Relaxed structures: TiRu2NbO8

One point defect at a time was put into TiRu2NbO8: Ru vacancy (site 1 of 2); Nb-on-Ru antisite (site 1 of 2); Ru vacancy (site 2 of 2). The perfect cell has 24 atoms. Its lattice was held, and the atoms relaxed.

TiRu2NbO8 (Cmm2), relaxed in PBEsol (VASP):
{"group": "Cmm2", "cell": {"a": 6.655, "b": 6.714, "c": 5.712}, "sites": [["Nb", "2b", 0, 0.5, 0.7574], ["O", "4d", 0.1999, 0, 0.7547], ["O", "4d", 0.2124, 0, 0.2568], ["O", "4e", 0, 0.2843, 0.9961], ["O", "4e", 0, 0.2974, 0.4959], ["Ru", "2a", 0, 0, 0.0176], ["Ru", "2b", 0, 0.5, 0.2338], ["Ti", "2a", 0, 0, 0.4843]]}

A neutral Ru vacancy (site 1 of 2) in TiRu2NbO8 (Cmm2), 24-atom cell, relaxed in PBEsol (VASP):
23
Lattice="6.655 0 0 0 -6.7141 0 -3.3275 3.3571 -5.712" pbc="T T T"
Nb 3.328 0 -4.374
Nb 0 -3.357 -4.333
O -1.276 0 -4.268
O 1.276 0 -4.268
O -1.908 -3.357 -4.158
O 1.908 -3.357 -4.158
Ti 3.328 -3.357 -3.051
O 0 -4.75 -2.803
O 0 -1.964 -2.803
O 3.327 -1.39 -2.833
O 3.327 1.39 -2.833
Ti 0 0 -2.685
O 1.499 0 -1.54
O 5.156 0 -1.54
Ru 0 -3.357 -1.433
O 1.902 -3.357 -1.364
O 4.753 -3.357 -1.364
Ru 3.328 0 -1.394
Ru 3.327 -3.357 -0.084
O 3.328 -5.291 -0.001
O 0 -4.676 -0.009
O 0 -2.038 -0.009
O 3.328 -1.424 -0.001

A neutral Nb-on-Ru antisite (site 1 of 2) in TiRu2NbO8 (Cmm2), 24-atom cell, relaxed in PBEsol (VASP):
24
Lattice="6.655 0 0 0 -6.7141 0 -3.3275 3.3571 -5.712" pbc="T T T"
O 0 -1.99 -5.706
O 3.328 -1.339 -5.683
O 3.328 1.339 -5.683
O 0 1.99 -5.706
O -1.999 -3.357 -4.262
O 1.999 -3.357 -4.262
O -1.37 0 -4.319
O 1.37 0 -4.319
Nb 0 -3.357 -4.18
Nb 3.328 0 -4.129
Ti 0 0 -3.008
O 0 -4.812 -2.861
O 0 -1.902 -2.861
O 3.328 -1.452 -2.85
O 3.328 1.452 -2.85
Ti 3.328 -3.357 -2.686
Ru 0 -3.357 -1.467
O 1.912 -3.357 -1.471
O 4.743 -3.357 -1.471
Ru 3.328 0 -1.462
O 1.322 0 -1.442
O 5.333 0 -1.442
Ru 3.328 -3.357 -0.088
Nb 0 0 -0.046

A neutral Ru vacancy (site 2 of 2) in TiRu2NbO8 (Cmm2), 24-atom cell, relaxed in PBEsol (VASP):
23
Lattice="6.655 0 0 0 -6.7141 0 -3.3275 3.3571 -5.712" pbc="T T T"
O 3.328 -1.496 -5.629
O 3.328 1.496 -5.629
Nb 3.328 0 -4.466
O -1.962 -3.357 -4.323
O 1.962 -3.357 -4.323
O -1.331 0 -4.339
O 1.331 0 -4.339
Nb 0 -3.357 -4.016
O 0 -4.821 -2.918
O 0 -1.894 -2.918
O 3.328 -1.295 -2.87
O 3.328 1.295 -2.87
Ti 3.328 -3.357 -2.751
Ti 0 0 -2.764
O 2.048 -3.357 -1.442
O 4.607 -3.357 -1.442
O 1.397 0 -1.441
Ru 3.327 0 -1.361
O 5.258 0 -1.441
O 3.328 -5.284 -0.06
O 3.328 -1.43 -0.06
Ru 0 0 -0.056
Ru 3.328 -3.357 -0.039
